Relaxed structures: Hf2Ni4ZnIn

Films of Hf2Ni4ZnIn with (10-10) faces were cut to different thicknesses. Each has the bulk's composition, and bare surfaces. The in-plane lattice was held at the bulk's, and all atoms relaxed.

Hf2Ni4ZnIn (P-3m1), relaxed in PBEsol:
{"group": "P-3m1", "cell": {"a": 4.151, "c": 7.868}, "sites": [["Hf", "2d", "1/3", "2/3", 0.2424], ["In", "1b", 0, 0, 0.5], ["Ni", "2d", "1/3", "2/3", 0.5968], ["Ni", "2d", "1/3", "2/3", 0.9149], ["Zn", "1a", 0, 0, 0]]}

The (10-10) surface of Hf2Ni4ZnIn (P-3m1), 3.6 Å film, relaxed in r2SCAN:
8
Lattice="4.162 0 0 0 7.9388 0 0 0 15.3964" pbc="T T F"
Ni 0 4.856 6.487
Ni 0 7.246 6.571
Hf 0 1.937 6.816
Zn 2.081 0 7.698
In 2.081 3.969 7.698
Hf 0 6.002 8.58
Ni 0 0.693 8.825
Ni 0 3.083 8.91

The (10-10) surface of Hf2Ni4ZnIn (P-3m1), 3.6 Å film, relaxed in PBEsol:
8
Lattice="4.1508 0 0 0 7.8682 0 0 0 15.3964" pbc="T T F"
Ni 0 4.788 6.486
Ni 0 7.178 6.569
Hf 0 1.924 6.812
Zn 2.075 0 7.698
In 2.075 3.934 7.698
Hf 0 5.944 8.584
Ni 0 0.69 8.827
Ni 0 3.08 8.91

The (10-10) surface of Hf2Ni4ZnIn (P-3m1), 7.2 Å film, relaxed in r2SCAN:
16
Lattice="4.162 0 0 0 7.9388 0 0 0 18.9911" pbc="T T F"
Ni 0 5.028 6.584
Ni 0 7.313 6.72
Hf 0 1.927 6.911
In 2.081 4 7.416
Zn 2.081 7.928 7.637
Ni 0 0.654 8.96
Ni 0 3.287 8.975
Hf 0 5.963 8.968
Hf 2.081 1.976 10.023
Ni 2.081 4.652 10.016
Ni 2.081 7.285 10.031
Zn 0 0.011 11.354
In 0 3.939 11.576
Hf 2.081 6.012 12.081
Ni 2.081 0.626 12.271
Ni 2.081 2.911 12.407

The (10-10) surface of Hf2Ni4ZnIn (P-3m1), 7.2 Å film, relaxed in PBEsol:
16
Lattice="4.1508 0 0 0 7.8682 0 0 0 18.9911" pbc="T T F"
Ni 0 4.948 6.585
Ni 0 7.237 6.724
Hf 0 1.918 6.906
In 2.075 3.966 7.442
Zn 2.075 7.86 7.643
Ni 0 0.653 8.962
Ni 0 3.256 8.974
Hf 0 5.913 8.959
Hf 2.075 1.955 10.032
Ni 2.075 4.612 10.017
Ni 2.075 7.215 10.029
Zn 0 0.009 11.348
In 0 3.902 11.549
Hf 2.075 5.95 12.085
Ni 2.075 0.632 12.267
Ni 2.075 2.92 12.406

The (10-10) surface of Hf2Ni4ZnIn (P-3m1), 10.8 Å film, relaxed in r2SCAN:
24
Lattice="4.162 0 0 0 7.9388 0 0 0 22.5858" pbc="T T F"
Ni 0 5.026 6.567
Ni 0 7.315 6.715
Hf 0 1.902 6.883
In 2.081 4.024 7.426
Zn 2.081 7.891 7.71
Ni 0 3.268 8.879
Hf 0 5.999 8.936
Ni 0 0.686 8.966
Ni 2.081 4.692 10.008
Hf 2.081 1.957 10.073
Ni 2.081 7.275 10.138
Zn 0 0 11.293
In 0 3.969 11.293
Ni 2.081 0.664 12.448
Hf 2.081 5.982 12.513
Ni 2.081 3.247 12.578
Hf 0 1.939 13.65
Ni 0 7.252 13.62
Ni 0 4.671 13.707
Zn 2.081 0.048 14.876
In 2.081 3.915 15.16
Hf 0 6.037 15.703
Ni 0 0.624 15.871
Ni 0 2.913 16.019

The (10-10) surface of Hf2Ni4ZnIn (P-3m1), 10.8 Å film, relaxed in PBEsol:
24
Lattice="4.1508 0 0 0 7.8682 0 0 0 22.5858" pbc="T T F"
Ni 0 4.949 6.574
Ni 0 7.242 6.721
Hf 0 1.896 6.883
In 2.075 3.991 7.453
Zn 2.075 7.822 7.717
Ni 0 3.242 8.888
Hf 0 5.948 8.934
Ni 0 0.686 8.971
Ni 2.075 4.654 10.014
Hf 2.075 1.942 10.079
Ni 2.075 7.209 10.14
Zn 0 0 11.293
In 0 3.934 11.293
Ni 2.075 0.66 12.446
Hf 2.075 5.926 12.507
Ni 2.075 3.214 12.572
Ni 0 7.182 13.615
Hf 0 1.92 13.651
Ni 0 4.626 13.698
Zn 2.075 0.046 14.869
In 2.075 3.877 15.132
Hf 0 5.972 15.702
Ni 0 0.627 15.865
Ni 0 2.919 16.012
